Relaxed structures: Hg2SSe

One point defect at a time was put into Hg2SSe: S-on-Se antisite; Hg vacancy (next to 1 S and 3 Se); Hg vacancy (next to 3 S and 1 Se). The perfect cell has 36 atoms. Its lattice was held, and the atoms relaxed.

Hg2SSe (P3m1), relaxed in r2SCAN (VASP):
{"group": "P3m1", "cell": {"a": 4.286, "c": 7.021}, "sites": [["Hg", "1b", "1/3", "2/3", 0.5107], ["Hg", "1c", "2/3", "1/3", 0.989], ["S", "1c", "2/3", "1/3", 0.6226], ["Se", "1b", "1/3", "2/3", 0.1276]]}

A neutral S-on-Se antisite in Hg2SSe (P3m1), 36-atom cell, relaxed in r2SCAN (VASP):
{"group": "R3m", "cell": {"a": 12.857, "c": 21.063}, "sites": [["Hg", "3a", 0, 0, 0.0603], ["Hg", "3a", 0, 0, 0.3924], ["Hg", "3a", 0, 0, 0.7202], ["Hg", "9b", 0.2172, 0.1086, 0.555], ["Hg", "9b", 0.22, 0.11, 0.883], ["Hg", "9b", 0.2219, 0.4439, 0.8859], ["Hg", "18c", 0.0018, 0.3336, 0.0592], ["S", "3a", 0, 0, 0.5969], ["S", "9b", 0.221, 0.1105, 0.7612], ["S", "9b", 0.2213, 0.1107, 0.4316], ["S", "9b", 0.2221, 0.4443, 0.7635], ["Se", "3a", 0, 0, 0.265], ["Se", "3a", 0, 0, 0.9319], ["Se", "18c", 0.0001, 0.3348, 0.2646]]}

A neutral S-on-Se antisite in Hg2SSe (P3m1), 36-atom cell, relaxed in PBEsol (VASP):
{"group": "R3m", "cell": {"a": 12.755, "c": 20.887}, "sites": [["Hg", "3a", 0, 0, 0.0599], ["Hg", "3a", 0, 0, 0.3925], ["Hg", "3a", 0, 0, 0.721], ["Hg", "9b", 0.2162, 0.1081, 0.5544], ["Hg", "9b", 0.2209, 0.1104, 0.8836], ["Hg", "9b", 0.222, 0.444, 0.8855], ["Hg", "18c", 0.0014, 0.3336, 0.0594], ["S", "3a", 0, 0, 0.5974], ["S", "9b", 0.221, 0.1105, 0.7614], ["S", "9b", 0.2214, 0.1107, 0.4313], ["S", "9b", 0.2222, 0.4443, 0.7632], ["Se", "3a", 0, 0, 0.2649], ["Se", "3a", 0, 0, 0.9316], ["Se", "18c", 0.0005, 0.3346, 0.2646]]}

A neutral Hg vacancy (next to 1 S and 3 Se) in Hg2SSe (P3m1), 36-atom cell, relaxed in r2SCAN (VASP):
{"group": "R3m", "cell": {"a": 12.857, "c": 21.063}, "sites": [["Hg", "3a", 0, 0, 0.4389], ["Hg", "3a", 0, 0, 0.7727], ["Hg", "9b", 0.1048, 0.2096, 0.9476], ["Hg", "9b", 0.1054, 0.5527, 0.2854], ["Hg", "9b", 0.1097, 0.5548, 0.9406], ["Hg", "18c", 0.0034, 0.3458, 0.7771], ["S", "3a", 0, 0, 0.3186], ["S", "3a", 0, 0, 0.6507], ["S", "3a", 0, 0, 0.9934], ["S", "18c", 0.003, 0.335, 0.986], ["Se", "9b", 0.0983, 0.1965, 0.1493], ["Se", "9b", 0.1099, 0.5549, 0.4857], ["Se", "9b", 0.1105, 0.5553, 0.1547]]}

A neutral Hg vacancy (next to 1 S and 3 Se) in Hg2SSe (P3m1), 36-atom cell, relaxed in PBEsol (VASP):
{"group": "R3m", "cell": {"a": 12.755, "c": 20.887}, "sites": [["Hg", "3a", 0, 0, 0.1066], ["Hg", "3a", 0, 0, 0.4394], ["Hg", "9b", 0.1052, 0.2104, 0.6151], ["Hg", "9b", 0.106, 0.553, 0.9511], ["Hg", "9b", 0.1107, 0.5553, 0.6077], ["Hg", "18c", 0.0047, 0.3462, 0.4435], ["S", "3a", 0, 0, 0.3172], ["S", "3a", 0, 0, 0.6609], ["S", "3a", 0, 0, 0.9857], ["S", "18c", 0.0029, 0.3351, 0.6526], ["Se", "9b", 0.0967, 0.1935, 0.8158], ["Se", "9b", 0.1097, 0.5548, 0.8209], ["Se", "9b", 0.11, 0.555, 0.1528]]}

A neutral Hg vacancy (next to 3 S and 1 Se) in Hg2SSe (P3m1), 36-atom cell, relaxed in r2SCAN (VASP):
{"group": "R3m", "cell": {"a": 12.857, "c": 21.063}, "sites": [["Hg", "3a", 0, 0, 0.0577], ["Hg", "3a", 0, 0, 0.3928], ["Hg", "9b", 0.2085, 0.1043, 0.5528], ["Hg", "9b", 0.2212, 0.4424, 0.5473], ["Hg", "9b", 0.2213, 0.4426, 0.8834], ["Hg", "18c", 0.01, 0.3364, 0.3949], ["S", "9b", 0.2138, 0.1069, 0.7616], ["S", "9b", 0.2219, 0.4439, 0.7617], ["S", "9b", 0.222, 0.444, 0.097], ["Se", "3a", 0, 0, 0.2639], ["Se", "3a", 0, 0, 0.61], ["Se", "3a", 0, 0, 0.9303], ["Se", "18c", 0.0008, 0.3339, 0.2648]]}

A neutral Hg vacancy (next to 3 S and 1 Se) in Hg2SSe (P3m1), 36-atom cell, relaxed in PBEsol (VASP):
{"group": "R3m", "cell": {"a": 12.755, "c": 20.887}, "sites": [["Hg", "3a", 0, 0, 0.0578], ["Hg", "3a", 0, 0, 0.3931], ["Hg", "9b", 0.2091, 0.1045, 0.5533], ["Hg", "9b", 0.2214, 0.4427, 0.5469], ["Hg", "9b", 0.2214, 0.4428, 0.8835], ["Hg", "18c", 0.0089, 0.3356, 0.3948], ["S", "9b", 0.2138, 0.1069, 0.7609], ["S", "9b", 0.2219, 0.4438, 0.7615], ["S", "9b", 0.2221, 0.4442, 0.0973], ["Se", "3a", 0, 0, 0.2641], ["Se", "3a", 0, 0, 0.611], ["Se", "3a", 0, 0, 0.93], ["Se", "18c", 0.0001, 0.3328, 0.5981]]}
